LuCuH2F2 (R3m)

LuCuH2F2 was modelled from LuAgH2F2 (R3m; itself made from CaF2 by substitution) by replacing Ag by Cu.

Method
VASP relaxed the cell in PBE+D3(BJ), with PBE PAW potentials (H, F, Cu, Lu_3), a 520 eV cutoff, Gaussian smearing of 0.02 eV. That geometry also served for LDA (GPAW).

Computing times, on virtual CPUs of a shared server
Method | k-points | One run
PBE+D3(BJ) (VASP) | 8×8×8 | not given
LDA (GPAW) | 8×8×8 | 4.6 min on 2 CPUs
One run is the wall time to compute the 6-atom cell from scratch, at fixed geometry with those k-points, plus any analysis of its bands, orbitals and charges, which differs between methods.

A machine-learned potential finds that this structure, once disturbed, distorts and gains at least 224 meV per atom. PBE+D3(BJ) (VASP): With the Lu_3 pseudopotential, Lu's bonds to O and F come out up to about 1% shorter than in all-electron runs with the same functional, and volumes up to 4% smaller. In PBE+D3(BJ), the valence edge lies off the points of symmetry and was only roughly located, which at times puts the hole mass 10% or more off.

Structure
The crystal is trigonal (R3m). Its primitive cell in fractional coordinates:
a, b, c = 3.486, 3.486, 7.701 Å; α, β, γ = 103.08°, 103.08°, 60°
H 0.8684 0.8684 0.6051
H 0.3606 0.3606 0.0819
F 0.6381 0.6381 0.9142
F 0.0982 0.0982 0.2946
Cu 0.524 0.524 0.572
Lu 0.0107 0.0107 0.0322

Lu has 4 F at 1.95 to 2.20 and 3 H at 2.05 Å; Cu has 3 H at 2.03 Å.

Properties
Property | Method and value
Band gap (eV) | PBE+D3(BJ) gives 1.31, LDA gives 1.19
Formation energy (eV/atom) | PBE+D3(BJ) gives −1.435
Volume per atom (Å³) | PBE+D3(BJ) gives 13.04
Harmonic-mean hole mass (m_e) | PBE+D3(BJ) gives 0.88, LDA gives 0.79

In PBE+D3(BJ) the gap is indirect; the valence edge is mainly Cu d.